Orthorhombic CsRbAuAs from first principles

This crystal was built from CsRbAuP (Ama2) by replacing P by As.

Our DFT code relaxed the cell in r2SCAN, with our DFT code's soft PAW datasets, plane waves to 500 eV, Gaussian smearing of 0.02 eV. That geometry also served for the hybrid HSE06 (VASP). A copy was also relaxed with PBEsol (our DFT code) and the machine-learned potential PET-MAD-S 1.6.

Computing times, on virtual CPUs of a shared AMD EPYC server
Method | k-points | One run
r2SCAN (our DFT code) | 4×4×4 | 76 s on 1 CPU
PBEsol (our DFT code) | 4×4×4 | 39 s on 1 CPU
rSCAN (GPAW) | 4×4×4 | not given
HSE06 (VASP) | 2×2×2 | not given
DSH (our DFT code) | 2×2×2 | 55 s on 1 CPU
PET-MAD-S 1.6 | n/a | under 1 s on 1 CPU
One run is the wall time to compute the 8-atom cell from scratch, at fixed geometry with those k-points, plus any analysis of its bands, orbitals and charges, which differs between methods. One run of DSH (our DFT code) leaves out the run for its permittivity.

The crystal is orthorhombic, Ama2 (No. 40), with a = 6.689 Å, b = 7.783 Å, c = 10.806 Å. Its sites are As 4b (3/4, 0.239, 0.3329); Rb 4b (1/4, 0.342, 0.1596); Cs 4b (1/4, 0.345, 0.4990); Au 4a (0, 0, 0.3245).

Property | Method and value
Band gap (eV) | r2SCAN gives 1.33, HSE06 gives 1.69, PBEsol gives 0.99
Formation energy (eV/atom) | r2SCAN gives −0.610, PBEsol gives −0.468, PET-MAD-S 1.6 gives −0.598
Volume per atom (Å³) | r2SCAN gives 35.16, PBEsol gives 33.59, PET-MAD-S 1.6 gives 35.22
Mean static permittivity | r2SCAN gives 12.3
Bulk modulus (GPa) | PBEsol gives 19, PET-MAD-S 1.6 gives 17
Harmonic-mean hole mass (m_e) | r2SCAN gives 1.56, PBEsol gives 1.58
Mean electronic permittivity | r2SCAN gives 6.19
Shear modulus (GPa) | PBEsol gives 7, PET-MAD-S 1.6 gives 6
Debye temperature from elasticity (K) | PBEsol gives 109, PET-MAD-S 1.6 gives 107

In r2SCAN the gap is direct. The hybrid DSH in our DFT code disagrees on the band gap, giving 2.12 eV.

At 0 K, r2SCAN finds no imaginary vibration at the zone centre.